Relaxed structures: TiSi2

Films of TiSi2 with (010) faces were cut to different thicknesses. Each has the bulk's composition, and bare surfaces. The in-plane lattice was held at the bulk's, and all atoms relaxed.

The (010) surface of TiSi2 (Fddd), 4.1 Å film, relaxed in LDA (VASP):
6
Lattice="4.8426 -0.0001 0 -2.3164 4.1316 0 0 0 16.4274" pbc="T T F"
Si 0 0 6.711
Ti 2.421 0 7.13
Si -1.158 2.066 8.185
Si 1.263 2.066 8.243
Ti 0 0 9.297
Si 2.421 0 9.716

The (010) surface of TiSi2 (Fddd), 6.1 Å film, relaxed in LDA (VASP):
9
Lattice="4.8426 -0.0001 0 -2.3164 4.1316 0 0 0 18.4624" pbc="T T F"
Si 0 0 6.673
Ti 2.421 0 7.357
Si -1.158 2.066 7.905
Si 1.263 2.066 8.327
Ti 0 0 9.231
Si 2.421 0 10.136
Si -1.158 2.066 10.558
Ti 1.263 2.066 11.105
Si 0 0 11.789

The (010) surface of TiSi2 (Fddd), 8.1 Å film, relaxed in LDA (VASP):
12
Lattice="4.8426 -0.0001 0 -2.3164 4.1316 0 0 0 20.4974" pbc="T T F"
Si 0 0 6.729
Ti 2.421 0 7.258
Si -1.158 2.066 7.869
Si 1.263 2.066 8.353
Ti 0 0 9.364
Si 2.421 0 9.94
Si -1.158 2.066 10.557
Ti 1.263 2.066 11.133
Si 0 0 12.144
Si 2.421 0 12.628
Ti -1.158 2.066 13.239
Si 1.263 2.066 13.769
